Relaxed structures: Cs

In pure Cs, every Cs atom was replaced by Na, K or Rb. Each began in the structure of Cs, and the atoms and the lattice relaxed within its symmetry.

Cs (Im-3m), unstable to distortion according to a learned potential, relaxed in AM05 (Quantum ESPRESSO):
{"group": "Im-3m", "cell": {"a": 6.173}, "sites": [["Cs", "2a", 0, 0, 0]]}

Cs (Im-3m), unstable to distortion according to a learned potential, relaxed in r2SCAN+SOC (our DFT code):
{"group": "Im-3m", "cell": {"a": 6.265}, "sites": [["Cs", "2a", 0, 0, 0]]}

Na (Im-3m), relaxed in AM05 (Quantum ESPRESSO):
{"group": "Im-3m", "cell": {"a": 4.212}, "sites": [["Na", "2a", 0, 0, 0]]}

K (Im-3m), relaxed in AM05 (Quantum ESPRESSO):
{"group": "Im-3m", "cell": {"a": 5.293}, "sites": [["K", "2a", 0, 0, 0]]}

K (Im-3m), relaxed in r2SCAN+SOC (our DFT code):
{"group": "Im-3m", "cell": {"a": 5.344}, "sites": [["K", "2a", 0, 0, 0]]}

Rb (Im-3m), relaxed in AM05 (Quantum ESPRESSO):
{"group": "Im-3m", "cell": {"a": 5.676}, "sites": [["Rb", "2a", 0, 0, 0]]}

Rb (Im-3m), relaxed in r2SCAN+SOC (our DFT code):
{"group": "Im-3m", "cell": {"a": 5.74}, "sites": [["Rb", "2a", 0, 0, 0]]}
